Relaxed structures: Ba2PVN4

In Ba2PVN4, every P atom was replaced by As or Bi. Each began in the structure of Ba2PVN4, and the atoms and the lattice relaxed within its symmetry.

Ba2PVN4 (P4mm), spin-polarized, unstable to distortion according to a learned potential, relaxed in r2SCAN (VASP) (doubtful):
{"group": "P4mm", "cell": {"a": 3.968, "c": 7.683}, "sites": [["Ba", "1a", 0, 0, 0.1799], ["Ba", "1b", 0.5, 0.5, 0.8165], ["N", "1a", 0, 0, 0.7962], ["N", "1b", 0.5, 0.5, 0.1923], ["N", "2c", 0, 0.5, 0.5055], ["P", "1a", 0, 0, 0.5866], ["V", "1b", 0.5, 0.5, 0.4175]]}

Ba2AsVN4 (P4mm), unstable to distortion according to a learned potential, relaxed in r2SCAN (VASP):
{"group": "P4mm", "cell": {"a": 4.048, "c": 7.757}, "sites": [["As", "1a", 0, 0, 0.5872], ["Ba", "1a", 0, 0, 0.184], ["Ba", "1b", 0.5, 0.5, 0.8234], ["N", "1a", 0, 0, 0.8195], ["N", "1b", 0.5, 0.5, 0.1926], ["N", "2c", 0, 0.5, 0.4903], ["V", "1b", 0.5, 0.5, 0.4128]]}

Ba2AsVN4 (P4mm), held on the lattice of Ba2PVN4, relaxed in r2SCAN (VASP):
{"group": "P4mm", "cell": {"a": 3.968, "c": 7.684}, "sites": [["As", "1a", 0, 0, 0.587], ["Ba", "1a", 0, 0, 0.1798], ["Ba", "1b", 0.5, 0.5, 0.8248], ["N", "1a", 0, 0, 0.821], ["N", "1b", 0.5, 0.5, 0.1903], ["N", "2c", 0, 0.5, 0.4922], ["V", "1b", 0.5, 0.5, 0.4127]]}

Ba2AsVN4 (P4mm), held on the lattice of Ba2PVN4, relaxed in PBEsol (VASP):
{"group": "P4mm", "cell": {"a": 3.938, "c": 7.589}, "sites": [["As", "1a", 0, 0, 0.5876], ["Ba", "1a", 0, 0, 0.1805], ["Ba", "1b", 0.5, 0.5, 0.8252], ["N", "1a", 0, 0, 0.8265], ["N", "1b", 0.5, 0.5, 0.1879], ["N", "2c", 0, 0.5, 0.4901], ["V", "1b", 0.5, 0.5, 0.4122]]}
